Relaxed structures: Sc3AlN4

Biaxial strain was applied to Sc3AlN4 in the (100) plane. Positive strain is tensile. Indices refer to the conventional cell of the ordered crystal (P2/m). On the cubic axes of the simpler crystal in which Al and Sc aren't told apart, (100) is of the type {311}. The atoms and the rest of the lattice relaxed, so that the only stress is the imposed one.

Sc3AlN4 (P2/m), -0.75% biaxial strain in the (100) plane, relaxed in r2SCAN (VASP):
{"group": "P2/m", "cell": {"a": 5.437, "b": 3.093, "c": 10.256, "beta": 99.63}, "sites": [["Al", "2m", 0.1199, 0, 0.374], ["N", "1a", 0, 0, 0], ["N", "1e", 0.5, 0.5, 0], ["N", "1f", 0, 0.5, 0.5], ["N", "1g", 0.5, 0, 0.5], ["N", "2m", 0.2406, 0, 0.7444], ["N", "2n", 0.2396, 0.5, 0.2619], ["Sc", "2m", 0.3741, 0, 0.1303], ["Sc", "2n", 0.1242, 0.5, 0.8718], ["Sc", "2n", 0.369, 0.5, 0.6186]]}

Sc3AlN4 (P2/m), -0.75% biaxial strain in the (100) plane, relaxed in PBEsol (VASP):
{"group": "P2/m", "cell": {"a": 5.405, "b": 3.076, "c": 10.193, "beta": 99.6}, "sites": [["Al", "2m", 0.1211, 0, 0.3744], ["N", "1a", 0, 0, 0], ["N", "1e", 0.5, 0.5, 0], ["N", "1f", 0, 0.5, 0.5], ["N", "1g", 0.5, 0, 0.5], ["N", "2m", 0.2425, 0, 0.745], ["N", "2n", 0.2403, 0.5, 0.261], ["Sc", "2m", 0.374, 0, 0.1301], ["Sc", "2n", 0.1247, 0.5, 0.8723], ["Sc", "2n", 0.3693, 0.5, 0.6193]]}

Sc3AlN4 (P2/m), +0.75% biaxial strain in the (100) plane, relaxed in r2SCAN (VASP):
{"group": "P2/m", "cell": {"a": 5.399, "b": 3.14, "c": 10.411, "beta": 100.1}, "sites": [["Al", "2m", 0.1221, 0, 0.3738], ["N", "1a", 0, 0, 0], ["N", "1e", 0.5, 0.5, 0], ["N", "1f", 0, 0.5, 0.5], ["N", "1g", 0.5, 0, 0.5], ["N", "2m", 0.2379, 0, 0.7441], ["N", "2n", 0.2423, 0.5, 0.2611], ["Sc", "2m", 0.3756, 0, 0.13], ["Sc", "2n", 0.1232, 0.5, 0.8718], ["Sc", "2n", 0.3684, 0.5, 0.6186]]}

Sc3AlN4 (P2/m), +0.75% biaxial strain in the (100) plane, relaxed in PBEsol (VASP):
{"group": "P2/m", "cell": {"a": 5.366, "b": 3.122, "c": 10.347, "beta": 100.02}, "sites": [["Al", "2m", 0.123, 0, 0.3742], ["N", "1a", 0, 0, 0], ["N", "1e", 0.5, 0.5, 0], ["N", "1f", 0, 0.5, 0.5], ["N", "1g", 0.5, 0, 0.5], ["N", "2m", 0.24, 0, 0.7447], ["N", "2n", 0.2428, 0.5, 0.2602], ["Sc", "2m", 0.3754, 0, 0.1299], ["Sc", "2n", 0.1238, 0.5, 0.8723], ["Sc", "2n", 0.369, 0.5, 0.6194]]}

Sc3AlN4 (P2/m), +1.5% biaxial strain in the (100) plane, relaxed in r2SCAN (VASP):
{"group": "P2/m", "cell": {"a": 5.382, "b": 3.163, "c": 10.489, "beta": 100.38}, "sites": [["Al", "2m", 0.1231, 0, 0.3736], ["N", "1a", 0, 0, 0], ["N", "1e", 0.5, 0.5, 0], ["N", "1f", 0, 0.5, 0.5], ["N", "1g", 0.5, 0, 0.5], ["N", "2m", 0.2365, 0, 0.7439], ["N", "2n", 0.2436, 0.5, 0.2606], ["Sc", "2m", 0.3764, 0, 0.1298], ["Sc", "2n", 0.1227, 0.5, 0.8718], ["Sc", "2n", 0.368, 0.5, 0.6186]]}

Sc3AlN4 (P2/m), +1.5% biaxial strain in the (100) plane, relaxed in PBEsol (VASP):
{"group": "P2/m", "cell": {"a": 5.349, "b": 3.145, "c": 10.424, "beta": 100.26}, "sites": [["Al", "2m", 0.1239, 0, 0.3741], ["N", "1a", 0, 0, 0], ["N", "1e", 0.5, 0.5, 0], ["N", "1f", 0, 0.5, 0.5], ["N", "1g", 0.5, 0, 0.5], ["N", "2m", 0.2386, 0, 0.7445], ["N", "2n", 0.2441, 0.5, 0.2598], ["Sc", "2m", 0.3762, 0, 0.1297], ["Sc", "2n", 0.1233, 0.5, 0.8723], ["Sc", "2n", 0.3687, 0.5, 0.6194]]}

Sc3AlN4 (P2/m), +1.5% biaxial strain in the (100) plane, other dimensions held, relaxed in r2SCAN (VASP):
{"group": "P2/m", "cell": {"a": 5.42, "b": 3.163, "c": 10.489, "beta": 100.01}, "sites": [["Al", "2m", 0.1218, 0, 0.3732], ["N", "1a", 0, 0, 0], ["N", "1e", 0.5, 0.5, 0], ["N", "1f", 0, 0.5, 0.5], ["N", "1g", 0.5, 0, 0.5], ["N", "2m", 0.2377, 0, 0.7441], ["N", "2n", 0.2425, 0.5, 0.2607], ["Sc", "2m", 0.3757, 0, 0.1298], ["Sc", "2n", 0.1231, 0.5, 0.8718], ["Sc", "2n", 0.368, 0.5, 0.6184]]}

Sc3AlN4 (P2/m), +1.5% biaxial strain in the (100) plane, other dimensions held, relaxed in PBEsol (VASP):
{"group": "P2/m", "cell": {"a": 5.387, "b": 3.145, "c": 10.424, "beta": 99.94}, "sites": [["Al", "2m", 0.1229, 0, 0.3737], ["N", "1a", 0, 0, 0], ["N", "1e", 0.5, 0.5, 0], ["N", "1f", 0, 0.5, 0.5], ["N", "1g", 0.5, 0, 0.5], ["N", "2m", 0.2398, 0, 0.7448], ["N", "2n", 0.243, 0.5, 0.2599], ["Sc", "2m", 0.3756, 0, 0.1297], ["Sc", "2n", 0.1238, 0.5, 0.8723], ["Sc", "2n", 0.3686, 0.5, 0.6192]]}
